Computed properties of Mo3As2P (R32)

Mo3As2P was modelled from MoP (P-6m2) by replacing 66.7% of the P by As in an ordered pattern.

How was it computed?
We optimised the atoms and lattice with plane-wave r2SCAN in VASP, keeping the symmetry. We then ran RPA@r2SCAN (VASP) on the result. For comparison we relaxed it with the machine-learned potential SevenNet-l3i5 and MS0 (VASP).

Computing times, on virtual CPUs of a shared Intel Xeon server
Method | k-points | One run
r2SCAN (VASP) | 8×8×8 | not given
r2SCAN (GPAW) | 8×8×8 | 6.8 min on 4 CPUs
SCAN (VASP) | 8×8×8 | not given
MS0 (VASP) | 8×8×8 | not given
RPA@r2SCAN (VASP) | n/a | not given
SevenNet-l3i5 | n/a | under 1 s on 1 CPU
One run is the wall time to compute the 6-atom cell from scratch, at fixed geometry with those k-points, plus any analysis of its bands, orbitals and charges, which differs between methods. The RPA's time for a cell covers about twenty starts of its program, on the primitive cell and several k-meshes, which count as one run.

The formation energy's elemental references include orthorhombic P. The RPA's numerical error is about 5 meV per atom in a crystal with a clear gap and 15 in one without, or at times three times that, so it doesn't resolve smaller differences. MS0 is the first meta-GGA “made simple”. The density of states is a broadened average over interpolated bands, and can be 20% or more from the value at the Fermi level itself.

Where are the atoms?
data_Mo3As2P
_symmetry_space_group_name_H-M 'R32'
_symmetry_Int_Tables_number 155
_cell_length_a 5.742
_cell_length_b 5.742
_cell_length_c 9.829
_cell_angle_alpha 90
_cell_angle_beta 90
_cell_angle_gamma 120
loop_
_atom_site_label
_atom_site_fract_x
_atom_site_fract_y
_atom_site_fract_z
P1 0 0 0
As1 0 0 0.3373
Mo1 0 0.6554 0.5

What does the calculation predict?
Property | Method and value
Formation energy (eV/atom) | r2SCAN gives −0.403, RPA@r2SCAN gives −0.393, SevenNet-l3i5 gives −0.359, MS0 gives −0.332
Volume per atom (Å³) | r2SCAN gives 15.59, SevenNet-l3i5 gives 15.88, MS0 gives 15.33
Bulk modulus (GPa) | SevenNet-l3i5 gives 163
Density of states within 0.4 eV of E_F (states/eV per atom) | r2SCAN gives 0.43, MS0 gives 0.41

It has no band gap in r2SCAN, and the states at the Fermi level are mainly Mo d.

What is known of its stability?
At 0 K, SevenNet-l3i5 finds no imaginary vibration in a supercell of 48 atoms. Its r2SCAN energy of mixing from MoP and MoAs in the P-6m2 structure is +17 meV/atom. In RPA@r2SCAN (VASP), at the r2SCAN geometry, this crystal's energy of mixing from MoP and MoAs in the P-6m2 structure is 19.7 meV/atom.